Magnetic moments of V3Fe8Al (P3m1)

The starting structure is that of Ta3Cr8Al (P3m1), with Ta replaced by V, and Cr replaced by Fe.

VASP relaxed the atoms and the lattice in PBE, with PBE PAW potentials (Al, V_pv, Fe_pv), a 520 eV cutoff, Gaussian smearing of 0.1 eV and 7×7×4 k-points along the computed cell's own vectors. The spins are collinear and spin–orbit coupling is left out, so no moment has an orbital part. An atom's moment is the part within a sphere round it, so the atoms' moments needn't add up to the cell's. In a test, such moments on V to Ni lay typically 0.2 to 0.4 μB from measured ordered moments. In a test, a search of spin orders like the one below ended with antiparallel spins for three in four known antiferromagnets, and with parallel ones for seven in eight ferromagnets.

Computing times, on virtual CPUs of a shared server
Method | k-points | Work | Runs | Total CPU time
PBE (VASP) | 7×7×4 | 1 cell of 12 atoms, relaxed | 6 | 10 h
A total includes any relaxation, mostly from another method's geometry, and further runs for band edges, spin states, other properties or references, whose cells and meshes can differ.

The PBE formation energy is against the pure elements, each relaxed by the same method, and has no fitted corrections. In a test on known compounds, such values lay typically 0.05 eV per atom from measured enthalpies, and over 0.18 in one case of ten. It doesn't show whether the crystal is stable against other compounds.

The crystal is trigonal, P3m1 (No. 156), with a = 4.661 Å, c = 7.600 Å. These and the sites are of the conventional cell, and the computed one has 12 atoms.

Element | Site | Position | Spin moment in PBE (μB)
Al | 1b | 1/3, 2/3, 0.5602 | −0.02
V | 1a | 0, 0, 0.4380 | −0.86
V | 1a | 0, 0, 0.0685 | −0.98
V | 1b | 1/3, 2/3, 0.9266 | −1.08
Fe | 1c | 2/3, 1/3, 0.4998 | 1.37
Fe | 1c | 2/3, 1/3, 0.0044 | 1.05
Fe | 3d | 0.3267, 0.1633, 0.7526 | 1.59
Fe | 3d | 0.0067, 0.5034, 0.2482 | 1.41

Net spin moment of the 12-atom cell: PBE gives 7.94 μB
Formation energy: PBE gives −0.110 eV/atom
Volume: PBE gives 11.92 Å³ per atom

In PBE the state given has antiparallel spins that don't cancel, and no gap or one of under 0.1 eV. Its spins started with sizes of 2.5 μB on V and 3 μB on Fe. The crystal was first relaxed from a start with parallel spins, and two other patterns of signs were then tried at that geometry. The first state is the one given. The nearest other had antiparallel spins that cancel, and lay within 1 meV per atom of Fe or V of it, above or below. So small a difference leaves the true order open. The relaxation kept the symmetry of the atoms and their starting spins. Any distortions of under 0.02 Å were then averaged out.